Relaxed structures: TiPdZn2

In TiPdZn2, every Pd atom was replaced by Co, Ni or Pt. Each began in the structure of TiPdZn2, and the atoms and the lattice relaxed within its symmetry.

TiPdZn2 (Fm-3m), unstable to distortion according to a learned potential, relaxed in r2SCAN (VASP):
{"group": "Fm-3m", "cell": {"a": 6.127}, "sites": [["Pd", "4b", 0, 0, 0.5], ["Ti", "4a", 0, 0, 0], ["Zn", "8c", 0.25, 0.25, 0.25]]}

TiCoZn2 (Fm-3m), unstable to distortion according to a learned potential, relaxed in PBE (VASP):
{"group": "Fm-3m", "cell": {"a": 5.987}, "sites": [["Co", "4b", 0, 0, 0.5], ["Ti", "4a", 0, 0, 0], ["Zn", "8c", 0.25, 0.25, 0.25]]}

TiCoZn2 (Fm-3m), unstable to distortion according to a learned potential, relaxed in r2SCAN (VASP):
{"group": "Fm-3m", "cell": {"a": 5.926}, "sites": [["Co", "4b", 0, 0, 0.5], ["Ti", "4a", 0, 0, 0], ["Zn", "8c", 0.25, 0.25, 0.25]]}

TiNiZn2 (Fm-3m), unstable to distortion according to a learned potential, relaxed in PBE (VASP):
{"group": "Fm-3m", "cell": {"a": 6.013}, "sites": [["Ni", "4b", 0, 0, 0.5], ["Ti", "4a", 0, 0, 0], ["Zn", "8c", 0.25, 0.25, 0.25]]}

TiNiZn2 (Fm-3m), unstable to distortion according to a learned potential, relaxed in r2SCAN (VASP):
{"group": "Fm-3m", "cell": {"a": 5.949}, "sites": [["Ni", "4b", 0, 0, 0.5], ["Ti", "4a", 0, 0, 0], ["Zn", "8c", 0.25, 0.25, 0.25]]}

TiPtZn2 (Fm-3m), unstable to distortion according to a learned potential, relaxed in PBE (VASP):
{"group": "Fm-3m", "cell": {"a": 6.177}, "sites": [["Pt", "4b", 0, 0, 0.5], ["Ti", "4a", 0, 0, 0], ["Zn", "8c", 0.25, 0.25, 0.25]]}

TiPtZn2 (Fm-3m), unstable to distortion according to a learned potential, relaxed in r2SCAN (VASP):
{"group": "Fm-3m", "cell": {"a": 6.122}, "sites": [["Pt", "4b", 0, 0, 0.5], ["Ti", "4a", 0, 0, 0], ["Zn", "8c", 0.25, 0.25, 0.25]]}

TiCoZn2 (Fm-3m), held on the lattice of TiPdZn2, spin-polarized, relaxed in PBEsol (Quantum ESPRESSO):
{"group": "Fm-3m", "cell": {"a": 6.078}, "sites": [["Co", "4b", 0, 0, 0.5], ["Ti", "4a", 0, 0, 0], ["Zn", "8c", 0.25, 0.25, 0.25]]}

TiCoZn2 (Fm-3m), held on the lattice of TiPdZn2, spin-polarized, relaxed in PBE (VASP):
{"group": "Fm-3m", "cell": {"a": 6.185}, "sites": [["Co", "4b", 0, 0, 0.5], ["Ti", "4a", 0, 0, 0], ["Zn", "8c", 0.25, 0.25, 0.25]]}

TiCoZn2 (Fm-3m), held on the lattice of TiPdZn2, spin-polarized, relaxed in r2SCAN (VASP) (doubtful):
{"group": "Fm-3m", "cell": {"a": 6.127}, "sites": [["Co", "4b", 0, 0, 0.5], ["Ti", "4a", 0, 0, 0], ["Zn", "8c", 0.25, 0.25, 0.25]]}
